Relaxed structures: Ge3Si3N8

One point defect at a time was put into Ge3Si3N8: N vacancy (site 6 of 8); Si vacancy (site 1 of 3); Ge vacancy (site 1 of 3). The perfect cell has 28 atoms. Its lattice was held, and the atoms relaxed.

Ge3Si3N8 (Cc), relaxed in r2SCAN:
{"group": "Cc", "cell": {"a": 7.998, "b": 13.845, "c": 5.766, "beta": 90.59}, "sites": [["Ge", "4a", 0.0344, 0.1266, 0.5057], ["Ge", "4a", 0.1742, 0.0836, 0.0051], ["Ge", "4a", 0.3271, 0.2452, 0.3108], ["N", "4a", 0.0053, 0.3372, 0.8553], ["N", "4a", 0.1584, 0.1654, 0.7595], ["N", "4a", 0.1595, 0.1587, 0.2615], ["N", "4a", 0.1851, 0.4982, 0.7703], ["N", "4a", 0.2805, 0.3326, 0.5431], ["N", "4a", 0.3411, 0.3049, 0.026], ["N", "4a", 0.3778, 0.0191, 0.0326], ["N", "4a", 0.4923, 0.4971, 0.5107], ["Si", "4a", 0.1995, 0.2874, 0.8025], ["Si", "4a", 0.2871, 0.4579, 0.5179], ["Si", "4a", 0.4777, 0.0401, 0.303]]}

A neutral N vacancy (site 6 of 8) in Ge3Si3N8 (Cc), 28-atom cell, spin-polarized, relaxed in r2SCAN:
27
Lattice="-0.0299 0 5.7662 3.999 -6.9226 -0.0207 3.999 6.9226 -0.0207" pbc="T T T"
N 7.94 0.078 0.018
Ge 1.411 1.184 0.048
Ge 4.258 5.197 -0.008
N 3.036 0.271 0.136
Si 6.289 0.583 0.063
N 6.123 2.318 0.225
N 2.738 4.215 0.154
N 1.325 -2.245 1.435
N 5.503 -0.065 1.495
N 1.411 2.169 1.576
Si 3.856 0.468 1.683
Si 5.441 2.947 1.723
Ge 2.807 3.391 1.855
Ge 4.251 -5.138 2.888
Ge 1.378 -1.138 2.882
N 7.925 -0.017 2.899
N 2.621 -4.251 3.014
Si 6.295 -0.597 2.96
N 3.028 -0.28 3.036
N 6.191 -2.302 3.135
N 5.216 4.732 4.329
N 5.196 -4.613 4.383
N 5.456 -0.013 4.401
Si 5.563 -2.932 4.629
Si 3.808 -0.565 4.587
Ge 2.548 -3.39 4.666
N 3.988 -2.26 4.919

A neutral N vacancy (site 6 of 8) in Ge3Si3N8 (Cc), 28-atom cell, spin-polarized, relaxed in PBEsol:
27
Lattice="-0.0319 0 5.778 4.0077 -6.9373 -0.022 4.0077 6.9373 -0.022" pbc="T T T"
N 7.972 0.062 0.012
Ge 1.413 1.189 0.043
Ge 4.271 5.19 -0.009
N 3.061 0.311 0.145
Si 6.319 0.576 0.055
N 2.733 4.23 0.149
N 6.162 2.311 0.223
N 5.302 4.634 1.435
N 5.522 -0.063 1.491
N 1.386 2.182 1.567
Si 3.889 0.531 1.693
Si 5.446 2.886 1.73
Ge 2.777 3.41 1.858
Ge 4.254 -5.16 2.89
Ge 1.393 -1.151 2.88
N 7.951 -0.031 2.899
N 2.625 -4.28 3.03
Si 6.311 -0.595 2.962
N 3.035 -0.24 3.036
N 6.186 -2.299 3.138
N 5.241 4.738 4.338
N 5.191 -4.613 4.389
N 5.47 -0.009 4.404
Si 5.561 -2.926 4.635
Si 3.813 -0.547 4.597
Ge 2.566 -3.407 4.679
N 3.987 -2.249 4.93

A neutral Si vacancy (site 1 of 3) in Ge3Si3N8 (Cc), 28-atom cell, spin-polarized, relaxed in r2SCAN:
27
Lattice="-0.0299 0 5.7662 3.999 -6.9226 -0.0207 3.999 6.9226 -0.0207" pbc="T T T"
Ge 1.366 1.182 0.026
Ge 4.28 5.164 0.021
N 7.928 0.042 0.058
Si 6.265 0.602 0.095
N 2.756 4.194 0.114
N 3.02 0.41 0.215
N 6.197 2.326 0.224
N 5.159 -4.633 1.434
N 5.487 0.037 1.536
N 5.216 4.628 1.492
Si 3.846 0.555 1.745
Si 5.575 2.959 1.722
Ge 2.578 3.384 1.752
N 4.014 2.256 2.025
Ge 4.24 -5.158 2.887
Ge 1.411 -1.152 2.917
Si 6.272 -0.616 2.916
N 2.97 -0.313 2.863
N 7.924 -0.046 2.869
N 2.696 -4.206 3.027
N 6.193 -2.34 3.069
N 5.282 -4.657 4.316
N 1.25 -2.185 4.391
N 5.692 -0.054 4.406
Si 5.595 -2.947 4.583
Ge 2.576 -3.387 4.673
N 4.05 -2.41 5.153

A neutral Si vacancy (site 1 of 3) in Ge3Si3N8 (Cc), 28-atom cell, spin-polarized, relaxed in PBEsol:
27
Lattice="-0.0319 0 5.778 4.0077 -6.9373 -0.022 4.0077 6.9373 -0.022" pbc="T T T"
Ge 1.389 1.188 0.04
Ge 4.331 5.202 0.017
N 7.943 0.059 0.051
Si 6.252 0.562 0.067
N 2.786 4.242 0.121
N 6.2 2.305 0.212
N 2.926 0.257 0.297
N 5.16 -4.589 1.42
N 5.482 0.036 1.544
N 5.276 4.632 1.48
Si 3.83 0.566 1.732
Si 5.594 2.948 1.719
Ge 2.606 3.412 1.75
N 4.027 2.27 2.027
Ge 4.273 -5.168 2.886
Ge 1.427 -1.147 2.911
Si 6.28 -0.594 2.946
N 2.924 -0.175 2.944
N 7.952 -0.039 2.856
N 2.704 -4.245 3.039
N 6.252 -2.332 3.067
N 1.309 2.295 4.348
N 5.248 4.72 4.35
N 5.613 -0.127 4.43
Si 5.652 -2.914 4.587
Ge 2.567 -3.417 4.682
N 4.075 -2.453 5.091

A neutral Ge vacancy (site 1 of 3) in Ge3Si3N8 (Cc), 28-atom cell, spin-polarized, relaxed in r2SCAN:
27
Lattice="-0.0299 0 5.7662 3.999 -6.9226 -0.0207 3.999 6.9226 -0.0207" pbc="T T T"
N 2.932 4.128 0.044
N 7.925 0.006 0.102
Si 6.252 0.418 0.146
Ge 1.256 1.257 0.091
N 2.868 0.296 0.203
N 6.22 2.138 0.214
N 5.183 -4.585 1.521
N 5.264 4.586 1.497
N 5.381 -0.152 1.563
Si 5.536 2.885 1.592
Si 3.76 0.494 1.71
Ge 2.662 3.377 1.714
N 4.02 2.186 1.968
N 2.568 -4.337 2.946
Ge 1.31 -1.14 2.856
Si 6.279 -0.655 2.943
N 7.871 0.012 2.928
Ge 4.213 -5.108 2.959
N 2.881 -0.178 3.018
N 6.445 -2.372 3.061
N 5.124 -4.498 4.421
N 1.695 -1.846 4.496
N 5.504 -0.356 4.501
Si 5.714 -2.89 4.553
Si 3.102 -0.804 4.65
N 4.623 -1.548 4.807
Ge 4.412 5.162 5.737

A neutral Ge vacancy (site 1 of 3) in Ge3Si3N8 (Cc), 28-atom cell, spin-polarized, relaxed in PBEsol:
27
Lattice="-0.0319 0 5.778 4.0077 -6.9373 -0.022 4.0077 6.9373 -0.022" pbc="T T T"
N 2.933 4.132 0.04
N 7.937 -0.002 0.084
Si 6.256 0.437 0.149
Ge 1.26 1.26 0.09
N 2.867 0.283 0.211
N 6.212 2.14 0.25
N 5.198 -4.597 1.52
N 5.257 4.597 1.494
N 5.38 -0.179 1.55
Si 5.577 2.897 1.643
Si 3.77 0.495 1.713
Ge 2.67 3.385 1.714
N 4.031 2.192 1.969
Ge 1.316 -1.14 2.848
Si 6.295 -0.647 2.939
N 7.897 0.019 2.912
Ge 4.193 -5.086 2.959
N 2.581 -4.336 2.974
N 2.89 -0.173 3.031
N 6.468 -2.373 3.065
N 5.143 -4.514 4.425
N 1.701 -1.863 4.494
N 5.513 -0.369 4.51
Si 5.727 -2.903 4.553
Si 3.104 -0.809 4.661
N 4.649 -1.533 4.802
Ge 4.417 5.156 5.737
